Relaxed structures: ZrFe2

A uniaxial stress strained ZrFe2 along [110]. Positive strain is tensile. The atoms and the rest of the lattice relaxed, so that the only stress is the imposed one.

ZrFe2 (Fd-3m), -0.75% uniaxial strain along [110], spin-polarized, relaxed in PBEsol (GPAW):
{"group": "Imma", "cell": {"a": 4.867, "b": 4.91, "c": 6.958}, "sites": [["Fe", "4b", 0, 0, 0.5], ["Fe", "4c", 0.25, 0.25, 0.25], ["Zr", "4e", 0, 0.25, 0.8753]]}

ZrFe2 (Fd-3m), -1.5% uniaxial strain along [110], spin-polarized, relaxed in PBEsol (GPAW):
{"group": "Imma", "cell": {"a": 4.83, "b": 4.916, "c": 6.98}, "sites": [["Fe", "4b", 0, 0, 0.5], ["Fe", "4c", 0.25, 0.25, 0.25], ["Zr", "4e", 0, 0.25, 0.8757]]}

ZrFe2 (Fd-3m), -2.25% uniaxial strain along [110], spin-polarized, relaxed in PBEsol (GPAW):
{"group": "Imma", "cell": {"a": 4.794, "b": 4.923, "c": 7.003}, "sites": [["Fe", "4b", 0, 0, 0.5], ["Fe", "4c", 0.25, 0.25, 0.25], ["Zr", "4e", 0, 0.25, 0.8761]]}

ZrFe2 (Fd-3m), -2.25% uniaxial strain along [110], other dimensions held, spin-polarized, relaxed in PBEsol (GPAW):
{"group": "Imma", "cell": {"a": 4.794, "b": 4.904, "c": 6.935}, "sites": [["Fe", "4b", 0, 0, 0.5], ["Fe", "4c", 0.25, 0.25, 0.25], ["Zr", "4e", 0, 0.25, 0.8758]]}
